Computed properties of GeSc3SbS7 (P3m1)

GeSc3SbS7 was derived from GeBi3SbTe7 (P3m1; itself made from GeBi4Te7 by substitution) by replacing Te by S, then replacing Bi by Sc.

Method
The DFT code relaxed the cell in rVV10, with the DFT code's soft PAW datasets, plane waves to 420 eV, Gaussian smearing of 0.1 eV. That geometry also served for the hybrid HSE06.

Computing times, on virtual CPUs of a shared Intel Xeon (Granite Rapids) server
Method | k-points | One run
rVV10 | 9×9×2 | 1.9 min on 1 CPU
HSE06 | 5×5×1 | 4.8 min on 1 CPU
One run is the wall time to compute the 12-atom cell from scratch, at fixed geometry with those k-points, plus any analysis of its bands, orbitals and charges, which differs between methods.

The formation energy's elemental references include the S8 molecule. In rVV10, the valence edge lies off the points of symmetry and was only roughly located, which at times puts the hole mass 10% or more off. The geometry comes from the rVV10 functional, which tends to make lattice constants too large, by up to about 3%.

Structure
The crystal is trigonal (P3m1). Its primitive cell in POSCAR format:
GeSc3SbS7
1.0
3.8124 0 0
-1.9062 3.3016 0
0 0 21.2676
Ge Sb S Sc
1 1 7 3
Direct
0 0 0.0019
0.3333 0.6667 0.5823
0.6667 0.3333 0.9237
0 0 0.4896
0 0 0.7882
0 0 0.2139
0.3333 0.6667 0.0777
0.3333 0.6667 0.3553
0.6667 0.3333 0.6522
0.3333 0.6667 0.8446
0.6667 0.3333 0.4117
0.6667 0.3333 0.159

Sc has 6 S at 2.49 to 2.80 Å; Ge has 6 S at 2.73 to 2.76 Å; Sb has 6 S at 2.66 to 2.96 Å.

Properties
Property | Method and value
Band gap (eV) | rVV10 gives 1.23, HSE06 gives 1.75
Formation energy (eV/atom) | rVV10 gives −1.387
Volume per atom (Å³) | rVV10 gives 22.31
Harmonic-mean hole mass (m_e) | rVV10 gives 1.70

In rVV10 the gap is indirect; the valence edge is mainly S p; the conduction edge is mainly Sc d.